Relaxed structures: Mn6FeNi7

In Mn6FeNi7, every Mn atom was replaced by Co or Pt. Each began in the structure of Mn6FeNi7, and the atoms and the lattice relaxed within its symmetry.

Pt6FeNi7 (P4/mmm), held on the lattice of Mn6FeNi7, spin-polarized, relaxed in PBE (VASP):
{"group": "P4/mmm", "cell": {"a": 2.93, "c": 20.092}, "sites": [["Fe", "1a", 0, 0, 0], ["Ni", "1d", 0.5, 0.5, 0.5], ["Ni", "2h", 0.5, 0.5, 0.0601], ["Ni", "2h", 0.5, 0.5, 0.2081], ["Ni", "2h", 0.5, 0.5, 0.3541], ["Pt", "2g", 0, 0, 0.1351], ["Pt", "2g", 0, 0, 0.2812], ["Pt", "2g", 0, 0, 0.4272]]}
